Relaxed structures: LaHO2

Superlattices of LaHO2 and YHO2 were built with (010) interfaces. Each has n planes of La and then n of Y, and n was varied. Indices refer to the conventional cell of the ordered crystal (P21/m). Each stands free: its atoms and lattice relaxed, so the two kinds of layer share one in-plane lattice. The two pure crystals are given unstrained, in the same structure.

LaHO2 (P21/m), unstable to distortion according to a learned potential, relaxed in PBE (CP2K):
{"group": "P2_1/m", "cell": {"a": 4.496, "b": 3.975, "c": 6.477, "beta": 107.66}, "sites": [["H", "2e", 0.0263, 0.25, 0.9326], ["La", "2e", 0.3311, 0.75, 0.6917], ["O", "2e", 0.2404, 0.25, 0.4624], ["O", "2e", 0.2455, 0.25, 0.9396]]}

LaYH2O4 (Pm), 1 + 1 superlattice, relaxed in PBEsol (Quantum ESPRESSO):
{"group": "Pm", "cell": {"a": 4.344, "b": 3.746, "c": 6.167, "beta": 108.14}, "sites": [["H", "1a", 0.9994, 0, 0.1064], ["H", "1b", 0.032, 0.5, 0.9581], ["La", "1a", 0.3249, 0, 0.6814], ["O", "1a", 0.7476, 0, 0.5179], ["O", "1a", 0.7613, 0, 0.0647], ["O", "1b", 0.2212, 0.5, 0.4285], ["O", "1b", 0.2529, 0.5, 0.9461], ["Y", "1b", 0.6607, 0.5, 0.2968]]}

LaYH2O4 (Pm), 1 + 1 superlattice, relaxed in PBE (CP2K):
{"group": "Pm", "cell": {"a": 4.406, "b": 3.813, "c": 6.264, "beta": 108.38}, "sites": [["H", "1a", 0.9897, 0, 0.1015], ["H", "1b", 0.04, 0.5, 0.958], ["La", "1a", 0.3261, 0, 0.6807], ["O", "1a", 0.7474, 0, 0.5173], ["O", "1a", 0.7584, 0, 0.0666], ["O", "1b", 0.2223, 0.5, 0.4307], ["O", "1b", 0.2552, 0.5, 0.9465], ["Y", "1b", 0.661, 0.5, 0.2986]]}

LaYH2O4 (P-1), 2 + 2 superlattice, relaxed in PBEsol (Quantum ESPRESSO):
{"group": "P-1", "cell": {"a": 4.34, "b": 6.132, "c": 7.533, "alpha": 89.62, "beta": 89.81, "gamma": 71.98}, "sites": [["H", "2i", 0.001, 0.0963, 0.1457], ["H", "2i", 0.0213, 0.0582, 0.6145], ["La", "2i", 0.3302, 0.3045, 0.8688], ["O", "2i", 0.2309, 0.5528, 0.615], ["O", "2i", 0.2364, 0.0702, 0.1443], ["O", "2i", 0.2459, 0.5335, 0.135], ["O", "2i", 0.2516, 0.0508, 0.6107], ["Y", "2i", 0.3315, 0.3113, 0.3819]]}

LaYH2O4 (P-1), 2 + 2 superlattice, relaxed in PBE (CP2K):
{"group": "P-1", "cell": {"a": 4.409, "b": 6.233, "c": 7.659, "alpha": 89.71, "beta": 89.83, "gamma": 71.56}, "sites": [["H", "2i", 0.0137, 0.0883, 0.1467], ["H", "2i", 0.0287, 0.0621, 0.6118], ["La", "2i", 0.3317, 0.3063, 0.8685], ["O", "2i", 0.2309, 0.5523, 0.6137], ["O", "2i", 0.2403, 0.0718, 0.1422], ["O", "2i", 0.2464, 0.5329, 0.1366], ["O", "2i", 0.2534, 0.0524, 0.6115], ["Y", "2i", 0.3319, 0.3128, 0.3817]]}

YHO2 (P21/m), relaxed in r2SCAN (VASP):
{"group": "P2_1/m", "cell": {"a": 4.305, "b": 3.636, "c": 5.96, "beta": 108.96}, "sites": [["H", "2e", 0.0186, 0.25, 0.9223], ["O", "2e", 0.2338, 0.25, 0.4488], ["O", "2e", 0.2491, 0.25, 0.9384], ["Y", "2e", 0.3318, 0.75, 0.689]]}

YHO2 (P21/m), relaxed in PBE (CP2K):
{"group": "P2_1/m", "cell": {"a": 4.326, "b": 3.667, "c": 6.006, "beta": 109.05}, "sites": [["H", "2e", 0.0207, 0.25, 0.9239], ["O", "2e", 0.2348, 0.25, 0.4505], ["O", "2e", 0.251, 0.25, 0.9379], ["Y", "2e", 0.3323, 0.75, 0.6883]]}
